Relaxed structures: ZrCu2Sn

Films of ZrCu2Sn with (10-10) faces were cut to different thicknesses. Each has the bulk's composition, and bare surfaces. Indices refer to the conventional cell of the ordered crystal (P63/mmc). The in-plane lattice was held at the bulk's, and all atoms relaxed.

The (10-10) surface of ZrCu2Sn (P63/mmc), 3.7 Å film, relaxed in r2SCAN:
8
Lattice="4.2939 0 0 0 8.4335 0 0 0 15.4709" pbc="T T F"
Cu 0 5.081 6.098
Cu 0 7.569 6.098
Zr 0 2.108 7.21
Sn 2.147 0 7.735
Sn 2.147 4.217 7.735
Zr 0 6.325 8.26
Cu 0 0.865 9.373
Cu 0 3.352 9.373

The (10-10) surface of ZrCu2Sn (P63/mmc), 3.7 Å film, relaxed in PBEsol:
8
Lattice="4.2798 0 0 0 8.3043 0 0 0 15.4709" pbc="T T F"
Cu 0 4.986 6.127
Cu 0 7.47 6.127
Zr 0 2.076 7.186
Sn 2.14 0 7.735
Sn 2.14 4.152 7.735
Zr 0 6.228 8.284
Cu 0 0.834 9.344
Cu 0 3.318 9.344

The (10-10) surface of ZrCu2Sn (P63/mmc), 7.4 Å film, relaxed in r2SCAN:
16
Lattice="4.2939 0 0 0 8.4335 0 0 0 19.1772" pbc="T T F"
Cu 0 5.129 6.516
Cu 0 7.521 6.516
Zr 0 2.108 6.953
Sn 2.147 0.096 7.513
Sn 2.147 4.121 7.513
Zr 0 6.325 8.905
Cu 0 0.778 9.204
Cu 0 3.439 9.204
Cu 2.147 4.995 9.973
Cu 2.147 7.655 9.973
Zr 2.147 2.108 10.272
Sn 0 4.313 11.664
Sn 0 8.337 11.664
Zr 2.147 6.325 12.225
Cu 2.147 0.912 12.661
Cu 2.147 3.305 12.661

The (10-10) surface of ZrCu2Sn (P63/mmc), 7.4 Å film, relaxed in PBEsol:
16
Lattice="4.2798 0 0 0 8.3043 0 0 0 19.1772" pbc="T T F"
Cu 0 5.034 6.507
Cu 0 7.422 6.507
Zr 0 2.076 6.941
Sn 2.14 0.093 7.529
Sn 2.14 4.059 7.529
Zr 0 6.228 8.888
Cu 0 0.772 9.199
Cu 0 3.38 9.199
Cu 2.14 4.924 9.978
Cu 2.14 7.532 9.978
Zr 2.14 2.076 10.29
Sn 0 4.245 11.649
Sn 0 8.212 11.649
Zr 2.14 6.228 12.236
Cu 2.14 0.882 12.67
Cu 2.14 3.27 12.67

The (10-10) surface of ZrCu2Sn (P63/mmc), 11.1 Å film, relaxed in r2SCAN:
24
Lattice="4.2939 0 0 0 8.4335 0 0 0 22.8835" pbc="T T F"
Cu 0 5.132 6.541
Cu 0 7.519 6.541
Zr 0 2.108 6.79
Sn 2.147 0.111 7.518
Sn 2.147 4.106 7.518
Zr 0 6.325 8.931
Cu 0 0.832 9.042
Cu 0 3.385 9.042
Cu 2.147 5.047 10.042
Cu 2.147 7.603 10.042
Zr 2.147 2.108 10.327
Sn 0 0 11.442
Sn 0 4.217 11.442
Zr 2.147 6.325 12.557
Cu 2.147 0.831 12.841
Cu 2.147 3.386 12.841
Cu 0 5.049 13.841
Cu 0 7.601 13.841
Zr 0 2.108 13.953
Sn 2.147 4.327 15.365
Sn 2.147 8.323 15.365
Zr 0 6.325 16.094
Cu 0 0.915 16.343
Cu 0 3.302 16.343

The (10-10) surface of ZrCu2Sn (P63/mmc), 11.1 Å film, relaxed in PBEsol:
24
Lattice="4.2798 0 0 0 8.3043 0 0 0 22.8835" pbc="T T F"
Cu 0 5.038 6.547
Cu 0 7.418 6.547
Zr 0 2.076 6.791
Sn 2.14 0.106 7.536
Sn 2.14 4.046 7.536
Zr 0 6.228 8.936
Cu 0 0.818 9.047
Cu 0 3.334 9.047
Cu 2.14 4.966 10.05
Cu 2.14 7.491 10.05
Zr 2.14 2.076 10.332
Sn 0 0 11.442
Sn 0 4.152 11.442
Zr 2.14 6.228 12.551
Cu 2.14 0.813 12.834
Cu 2.14 3.339 12.834
Cu 0 4.971 13.836
Cu 0 7.486 13.836
Zr 0 2.076 13.947
Sn 2.14 4.258 15.347
Sn 2.14 8.198 15.347
Zr 0 6.228 16.093
Cu 0 0.886 16.337
Cu 0 3.266 16.337
